Computed properties of CaIn2SiGe (C2/m)

This crystal was modelled from CaIn2Ge2 (P-3m1) by replacing 50% of the Ge by Si in an ordered pattern.

Structure relaxed by PBEsol in a DFT program. Relaxed separately: the hybrid HSE06, the machine-learned potential PET-MAD-S 1.6 and r2SCAN.

Computing times, on virtual CPUs of a shared AMD EPYC server
Method | k-points | One run
PBEsol | 8×8×8 | 2.5 min on 1 CPU
r2SCAN | 8×8×8 | 1.7 min on 2 CPUs
HSE06 | 8×8×8 | 68 s on 16 CPUs
PET-MAD-S 1.6 | n/a | under 1 s on 1 CPU
One run is the wall time to compute the 10-atom cell from scratch, at fixed geometry with those k-points, plus any analysis of its bands, orbitals and charges, which differs between methods.

HSE06 tends to make a metal's bands too wide and its moments too large, so a GGA is often nearer to measurement. The density of states is a broadened average over interpolated bands, and can be 20% or more from the value at the Fermi level itself.

The crystal is monoclinic (C2/m). Its primitive cell in POSCAR format:
CaIn2SiGe
1.0
-4.4145 0 0
0 7.6076 -0.002
2.2072 -3.802 -7.1505
Ca Si Ge In
2 2 2 4
Direct
0 0 0
0.5 0.5 0
0.6206 0.9541 0.2412
0.3794 0.0459 0.7588
0.1166 0.4501 0.2331
0.8834 0.5499 0.7669
0.8223 0.1524 0.6446
0.3214 0.6563 0.6427
0.1777 0.8476 0.3554
0.6786 0.3437 0.3573

At 0 K, PBEsol finds no imaginary vibration at the zone centre.

Formation energy (eV/atom): PBEsol gives −0.226, HSE06 gives −0.227, PET-MAD-S 1.6 gives −0.284, r2SCAN gives −0.288
Volume per atom (Å³): PBEsol gives 24.02, HSE06 gives 24.82, PET-MAD-S 1.6 gives 24.91, r2SCAN gives 24.73
Bulk modulus (GPa): PBEsol gives 52, PET-MAD-S 1.6 gives 51
Density of states within 0.4 eV of E_F (states/eV per atom): PBEsol gives 0.18, HSE06 gives 0.09, r2SCAN gives 0.12
Shear modulus (GPa): PBEsol gives 28, PET-MAD-S 1.6 gives 29
Debye temperature from elasticity (K): PBEsol gives 268, PET-MAD-S 1.6 gives 276

It has no band gap in PBEsol. It has none in HSE06 either.